Crystal record: YFe4Ni3O12 (Im-3)

The starting structure is that of YFe4Cu3O12 (Im-3), with Cu replaced by Ni.

VASP relaxed the atoms and the lattice in PBE+U, with PBE PAW potentials (O, Fe_pv, Ni_pv, Y_sv), a 520 eV cutoff, Gaussian smearing of 0.05 eV, U = 5.3 eV on Fe d, U = 6.2 eV on Ni d and 4×4×4 k-points along the computed cell's own vectors. r2SCAN was run once at that geometry, with no U, from the same starting spins. The spins are collinear and spin–orbit coupling is left out, so no moment has an orbital part. An atom's moment is the part within a sphere round it, so the atoms' moments needn't add up to the cell's. In a test, such moments on V to Ni lay typically 0.2 to 0.4 μB from measured ordered moments. In a test, a search of spin orders like the one below ended with antiparallel spins for three in four known antiferromagnets, and with parallel ones for seven in eight ferromagnets.

Computing times, on virtual CPUs of a shared server
Method | k-points | Work | Runs | Total CPU time
PBE+U (VASP) | 4×4×4 | 1 cell of 20 atoms, relaxed | 10 | 16 h
r2SCAN (VASP) | 4×4×4 | 1 cell of 20 atoms, fixed geometry | 1 | 37 min
A total includes any relaxation, mostly from another method's geometry, and further runs for band edges, spin states, other properties or references, whose cells and meshes can differ.

In a metal, r2SCAN tends to overstate moments. The PBE+U formation energy is against the pure elements, each relaxed by the same method but with no U on Fe or Ni. It includes the fitted corrections of Wang et al. (2021) that the Materials Project uses: −0.687 eV for each O, −2.256 eV for each Fe and −2.541 eV for each Ni. In a test on known compounds, such values lay typically 0.05 eV per atom from measured enthalpies, and over 0.18 in one case of ten. It doesn't show whether the crystal is stable against other compounds.

Property | Method and value
Net spin moment of the 20-atom cell | PBE+U gives 23.00 μB, r2SCAN gives 20.43 μB
Formation energy | PBE+U gives −1.637 eV/atom
Volume | PBE+U gives 10.38 Å³ per atom

In PBE+U the state given has parallel spins, and no gap or one of under 0.1 eV. Its spins started with sizes of 5 μB on Fe and 3 μB on Ni. The crystal was first relaxed from a start with parallel spins, and two other patterns of signs were then tried at that geometry. The first state is the one given. The nearest other had antiparallel spins that don't cancel, with a net moment of 13.41 μB for this cell, and lay 30 meV per atom of Fe or Ni above it. An order that wasn't tried may lie lower. The relaxation kept the symmetry of the atoms and their starting spins. Any distortions of under 0.02 Å were then averaged out. r2SCAN reached another spin state than PBE+U did.

The crystal is cubic (Im-3). Its 20-atom cell in POSCAR format:
YFe4Ni3O12
1.0
-3.7302 3.7302 3.7302
3.7302 -3.7302 3.7302
3.7302 3.7302 -3.7302
O Fe Ni Y
12 4 3 1
Direct
0.1722 0.8691 0.6969
0.8278 0.1309 0.3031
0.8278 0.5247 0.6969
0.1722 0.4753 0.3031
0.8691 0.6969 0.1722
0.1309 0.3031 0.8278
0.5247 0.6969 0.8278
0.4753 0.3031 0.1722
0.6969 0.1722 0.8691
0.3031 0.8278 0.1309
0.6969 0.8278 0.5247
0.3031 0.1722 0.4753
0 0.5 0
0.5 0.5 0.5
0 0 0.5
0.5 0 0
0.5 0 0.5
0 0.5 0.5
0.5 0.5 0
0 0 0

Spin moments in μB, in the same order of atoms:
PBE+U: 0.07 0.07 0.07 0.07 0.07 0.07 0.07 0.07 0.07 0.07 0.07 0.07 4.22 4.22 4.22 4.22 1.60 1.60 1.60 0.02
r2SCAN: 0.16 0.16 0.16 0.16 0.16 0.16 0.16 0.16 0.16 0.16 0.16 0.16 3.92 3.92 3.92 3.92 0.75 0.75 0.75 −0.02